Relaxed structures: Li2TaNbO6

In Li2TaNbO6, every Li atom was replaced by H, Na, K or Ag. Each began in the structure of Li2TaNbO6, and the atoms and the lattice relaxed within its symmetry.

H2TaNbO6 (R3), unstable to distortion according to a learned potential, relaxed in PBEsol (VASP):
{"group": "R3", "cell": {"a": 4.646, "c": 14.298}, "sites": [["H", "3a", 0, 0, 0.2452], ["H", "3a", 0, 0, 0.7456], ["Nb", "3a", 0, 0, 0.4885], ["O", "9b", 0.0018, 0.3139, 0.746], ["O", "9b", 0.0027, 0.6887, 0.2459], ["Ta", "3a", 0, 0, 0.9886]]}
